Zr4GaN2S (P-6m2)

The starting structure is a calculated one from the Open Quantum Materials Database.

How was it computed?
Structure relaxed by r2SCAN in our DFT code. Relaxed separately: PBEsol (our DFT code).

Computing times, on virtual CPUs of a shared AMD EPYC server
Method | k-points | One run
r2SCAN (our DFT code) | 12×12×3 | 40 s on 1 CPU
PBEsol (our DFT code) | 12×12×3 | 22 s on 1 CPU
revTPSS (VASP) | 12×12×3 | not given
HSE06 (our DFT code) | 10×10×3 | 44 s on 4 CPUs
One run is the wall time to compute the 8-atom cell from scratch, at fixed geometry with those k-points, plus any analysis of its bands, orbitals and charges, which differs between methods.

The formation energy's elemental references include the S8 molecule. The resistivity is only the part that phonons cause in a perfect, ordered crystal, by the Boltzmann equation with harmonic phonons and no thermal expansion. In tests, half of 74 compounds measured 1.1 to 2 times r2SCAN's value, or 1.2 to 2.1 times PBEsol's, in part from their defects. A quarter measured more, carbides often several times as much, and a few about a third less than was computed. The mean over directions is the inverse of the mean conductivity, and is near a polycrystal's value.

Where are the atoms?
The crystal is hexagonal (P-6m2). Its primitive cell in JSON:
{"lattice_angstrom": [[3.3275, 0.0, 0.0], [-1.6638, 2.8817, 0.0], [0.0, 0.0, 12.96]], "species": ["N", "N", "S", "Ga", "Zr", "Zr", "Zr", "Zr"], "fractional": [[0.6667, 0.3333, 0.262], [0.6667, 0.3333, 0.738], [0.3333, 0.6667, 0.5], [0.0, 0.0, 0.0], [0.0, 0.0, 0.3596], [0.0, 0.0, 0.6404], [0.3333, 0.6667, 0.1698], [0.3333, 0.6667, 0.8302]]}

What is known of its stability?
At 0 K, r2SCAN finds no imaginary vibration in a supercell of 400 atoms.

What does the calculation predict?
Property | r2SCAN | PBEsol
Formation energy (eV/atom) | −1.550 | −1.551
Volume per atom (Å³) | 15.53 | 15.15
Resistivity from phonons at 300 K (mean over directions), in μΩ cm | 36.6 | 31.3
Bulk modulus (GPa) | n/a | 169

It has no band gap in r2SCAN, and the states at the Fermi level are mainly Zr d. It has none in HSE06 either.